WTi2VO8 (P2/m)

The starting structure is that of TiO2 (P4_2/mnm), with 1/4 of the Ti replaced by W and 1/4 of the Ti replaced by V in one ordered arrangement.

How was it computed?
VASP relaxed the cell in r2SCAN, with PBE PAW potentials (O, Ti_sv, V_sv, W_sv), a 520 eV cutoff, Gaussian smearing of 0.1 eV. A copy was also relaxed with PBEsol (VASP) and the machine-learned potential CHGNet 0.3.0.

Computing times, on virtual CPUs of a shared Intel Xeon server
Method | k-points | One run
r2SCAN (VASP) | 7×10×3 | not given
r2SCAN (GPAW) | 7×10×3 | 17 min on 8 CPUs
PBEsol (VASP) | 7×10×3 | not given
TM (VASP) | 7×10×3 | not given
CHGNet 0.3.0 | n/a | under 1 s on 1 CPU
One run is the wall time to compute the 12-atom cell from scratch, at fixed geometry with those k-points, plus any analysis of its bands, orbitals and charges, which differs between methods.

r2SCAN tends to overstate a metal's moments. r2SCAN often misses the gap of magnetic compounds like this one. The density of states is a broadened average over interpolated bands, and can be 20% or more from the value at the Fermi level itself. The spins were started parallel, and another order may lie lower.

What does the calculation predict?
Formation energy (eV/atom): r2SCAN gives −2.874, PBEsol gives −2.675
Spin moment per atom (μB): r2SCAN gives 0.17, PBEsol gives 0.17
Volume per atom (Å³): r2SCAN gives 10.66, PBEsol gives 10.49, CHGNet 0.3.0 gives 11.17
Density of states within 0.4 eV of E_F (states/eV per atom): r2SCAN gives 0.32, PBEsol gives 0.46

It has no band gap in r2SCAN, and the states at the Fermi level are mainly W d, Ti d and V d. PBEsol+DMFT in the program w2dynamics has no result, as it moved more charge than its fixed density allows.

What is known of its stability?
At 0 K, CHGNet 0.3.0 finds it unstable, with imaginary vibration at the zone centre (down to 27i cm⁻¹).

Where are the atoms?
The crystal is monoclinic (P2/m). Its primitive cell in POSCAR format:
WTi2VO8
1.0
4.6421 0 -0.0354
0 2.9426 0
-0.0705 0 9.362
O Ti V W
8 2 1 1
Direct
0.6893 0.5 0.3455
0.7838 0 0.0997
0.1973 0 0.4009
0.284 0.5 0.1499
0.716 0.5 0.8501
0.8027 0 0.5991
0.2162 0 0.9003
0.3107 0.5 0.6545
0.4902 0 0.2662
0.5098 0 0.7338
0 0.5 0.5
0 0.5 0